Relaxed structures: PdSnSe4

Sheets with different numbers of (100) layers were taken from layered PdSnSe4, stacked as in the bulk. Indices refer to the conventional cell of the ordered crystal (P2/m). On the hexagonal axes of the simpler crystal in which Pd and Sn aren't told apart, (100) is of the type {0001}. Each sheet stands free in vacuum, and its atoms and in-plane lattice relaxed.

PdSnSe4 (P2/m), relaxed in r2SCAN+D3(BJ):
{"group": "P2/m", "cell": {"a": 5.59, "b": 3.793, "c": 6.512, "beta": 91.4}, "sites": [["Pd", "1a", 0, 0, 0], ["Se", "2m", 0.2709, 0, 0.3218], ["Se", "2n", 0.2439, 0.5, 0.8569], ["Sn", "1f", 0, 0.5, 0.5]]}

PdSnSe4 (P2/m), relaxed in rVV10:
{"group": "P2/m", "cell": {"a": 5.361, "b": 3.924, "c": 6.732, "beta": 90.76}, "sites": [["Pd", "1a", 0, 0, 0], ["Se", "2m", 0.2874, 0, 0.318], ["Se", "2n", 0.257, 0.5, 0.8564], ["Sn", "1f", 0, 0.5, 0.5]]}

A sheet of PdSnSe4 (P2/m), 1 layer, relaxed in r2SCAN+D3(BJ):
6
Lattice="6.4573 0 0 0 3.754 0 0 0 16.0819" pbc="T T F"
Se 2.031 0 6.529
Se 5.51 1.877 6.643
Pd 0 0 8.041
Sn 3.229 1.877 8.041
Se 0.948 1.877 9.439
Se 4.426 0 9.553

A sheet of PdSnSe4 (P2/m), 1 layer, relaxed in rVV10:
6
Lattice="6.5948 0 0 0 3.8311 0 0 0 16.0819" pbc="T T F"
Se 2.067 0 6.496
Se 5.633 1.916 6.616
Pd 0 0 8.041
Sn 3.297 1.916 8.041
Se 0.961 1.916 9.466
Se 4.528 0 9.586

A sheet of PdSnSe4 (P2/m), 2 layers, relaxed in r2SCAN+D3(BJ):
12
Lattice="6.4786 0 0 0 3.7728 0 0 0 21.444" pbc="T T F"
Se 2.019 0 6.398
Se 5.509 1.886 6.514
Pd 6.468 0 7.911
Sn 3.228 1.886 7.889
Se 0.941 1.886 9.283
Se 4.415 0 9.422
Se 2.132 0 12.022
Se 5.606 1.886 12.161
Pd 0.079 0 13.533
Sn 3.32 1.886 13.555
Se 1.039 1.886 14.93
Se 4.528 0 15.046

A sheet of PdSnSe4 (P2/m), 2 layers, relaxed in rVV10:
12
Lattice="6.6538 0 0 0 3.872 0 0 0 21.444" pbc="T T F"
Se 2.062 0 6.47
Se 5.676 1.936 6.598
Pd 6.651 0 8.025
Sn 3.324 1.936 7.963
Se 0.974 1.936 9.415
Se 4.538 0 9.557
Se 2.187 0 11.887
Se 5.751 1.936 12.029
Pd 0.074 0 13.419
Sn 3.4 1.936 13.481
Se 1.048 1.936 14.846
Se 4.662 0 14.974

A sheet of PdSnSe4 (P2/m), 3 layers, relaxed in r2SCAN+D3(BJ):
18
Lattice="6.4858 0 0 0 3.7774 0 0 0 26.8062" pbc="T T F"
Se 1.98 0 6.247
Se 5.476 1.889 6.365
Sn 3.19 1.889 7.737
Pd 6.435 0 7.759
Se 0.902 1.889 9.129
Se 4.377 0 9.267
Se 2.115 0 11.885
Se 5.593 1.889 12.03
Pd 0.069 0 13.403
Sn 3.312 1.889 13.403
Se 1.03 1.889 14.776
Se 4.509 0 14.921
Se 2.246 0 17.539
Se 5.722 1.889 17.677
Pd 0.189 0 19.047
Sn 3.433 1.889 19.069
Se 1.148 1.889 20.441
Se 4.644 0 20.559

A sheet of PdSnSe4 (P2/m), 3 layers, relaxed in rVV10:
18
Lattice="6.6771 0 0 0 3.886 0 0 0 26.8062" pbc="T T F"
Se 2.053 0 6.447
Se 5.683 1.943 6.573
Sn 3.323 1.943 7.937
Pd 6.658 0 7.995
Se 0.961 1.943 9.377
Se 4.535 0 9.522
Se 2.173 0 11.849
Se 5.766 1.943 12.012
Pd 0.071 0 13.403
Sn 3.409 1.943 13.403
Se 1.053 1.943 14.795
Se 4.645 0 14.958
Se 2.284 0 17.284
Se 5.858 1.943 17.429
Pd 0.161 0 18.811
Sn 3.496 1.943 18.87
Se 1.136 1.943 20.233
Se 4.766 0 20.359
